Tetragonal TlRbH2 from first principles

This crystal was derived from CsRbH2 (P4/mmm; itself made from CsH by substitution) by replacing Cs by Tl.

Method
Quantum ESPRESSO relaxed the cell in PBEsol, with GBRV 1.5 ultrasoft PBEsol pseudopotentials, cutoffs of 45 Ry for the orbitals and 360 Ry for the density, and Gaussian smearing of 0.02 eV. That geometry also served for the hybrid HSE06 (PySCF). A copy was also relaxed with the machine-learned potential PET-OMat-S and r2SCAN (GPAW).

Computing times, on virtual CPUs of a shared server
Method | k-points | One run
PBEsol (Quantum ESPRESSO) | 7×7×4 | 43 s on 1 CPU
r2SCAN (GPAW) | 7×7×4 | not given
HSE06 (PySCF) | 4×4×2 | not given
PET-OMat-S | n/a | under 1 s on 1 CPU
One run is the wall time to compute the 4-atom cell from scratch, at fixed geometry with those k-points, plus any analysis of its bands, orbitals and charges, which differs between methods.

A machine-learned potential finds that this structure, once disturbed, distorts and gains at least 198 meV per atom. Spin-orbit coupling is left out of the properties listed below, though the crystal holds Tl.

Structure
data_TlRbH2
_symmetry_space_group_name_H-M 'P4/mmm'
_symmetry_Int_Tables_number 123
_cell_length_a 3.371
_cell_length_b 3.371
_cell_length_c 6.849
_cell_angle_alpha 90
_cell_angle_beta 90
_cell_angle_gamma 90
loop_
_atom_site_label
_atom_site_fract_x
_atom_site_fract_y
_atom_site_fract_z
H1 0.5 0.5 0.2572
Rb1 0 0 0
Tl1 0 0 0.5

Properties
Property | Method and value
Band gap (eV) | PBEsol gives 0.08, HSE06 gives 0.55, r2SCAN gives 0.68
Formation energy (eV/atom) | PBEsol gives 0.187, PET-OMat-S gives 0.197, r2SCAN gives 0.166
Volume per atom (Å³) | PBEsol gives 19.46, PET-OMat-S gives 21.30, r2SCAN gives 20.64
Bulk modulus (GPa) | r2SCAN gives 21
Harmonic-mean electron mass (m_e) | r2SCAN gives 0.234
Harmonic-mean hole mass (m_e) | r2SCAN gives 0.44
Shear modulus (GPa) | r2SCAN gives 10

Stability
At 0 K, PBEsol finds it unstable, with imaginary vibration at the zone centre (down to 169i cm⁻¹). In PBEsol it is unstable against its elements.